Trigonal Ga3Al2N3Bi2 from first principles

Ga3Al2N3Bi2 was modelled from Ga3Al2Sb3Bi2 (R3m; itself made from GaSb by substitution) by replacing Sb by N.

PBEsol: plane-wave DFT (VASP), gave the structure
MACE-MPA-0: machine-learned potential, relaxed for itself

Computing times, on virtual CPUs of a shared server
Method | k-points | One run
PBEsol (VASP) | 10×10×10 | 2.8 min on 12 CPUs
MACE-MPA-0 | n/a | under 1 s on 1 CPU
One run is the wall time to compute the 10-atom cell from scratch, at fixed geometry with those k-points, plus any analysis of its bands, orbitals and charges, which differs between methods.

An atom moved by 1.6 Å as the cell relaxed, so its bonds may not be those that it was built with. The cell's proportions changed by 51% as it relaxed. A machine-learned potential finds that this structure, once disturbed, distorts and gains at least 7 meV per atom. The density of states is a broadened average over interpolated bands, and can be 20% or more from the value at the Fermi level itself. The orbitals' densities at the program's own Fermi level add up to more than the PBEsol density of states. Two such values in three are over 10% too low, and some by half.

data_Ga3Al2N3Bi2
_symmetry_space_group_name_H-M 'R3m'
_symmetry_Int_Tables_number 160
_cell_length_a 3.186
_cell_length_b 3.186
_cell_length_c 58.784
_cell_angle_alpha 90
_cell_angle_beta 90
_cell_angle_gamma 120
loop_
_atom_site_label
_atom_site_fract_x
_atom_site_fract_y
_atom_site_fract_z
Al1 0 0 0.6282
Al2 0 0 0.8175
Ga1 0 0 0.0051
Ga2 0 0 0.1946
Ga3 0 0 0.383
N1 0 0 0.6607
N2 0 0 0.8498
N3 0 0 0.0381
Bi1 0 0 0.2424
Bi2 0 0 0.4306

At 0 K, MACE-MPA-0 finds it unstable, with imaginary vibration in a supercell of 40 atoms (down to 46i cm⁻¹).

Property | Method and value
Formation energy (eV/atom) | PBEsol gives −0.209, MACE-MPA-0 gives −0.138
Volume per atom (Å³) | PBEsol gives 17.23, MACE-MPA-0 gives 18.49
Density of states at E_F (states/eV per atom) | PBEsol gives 0.16

It has no band gap in PBEsol.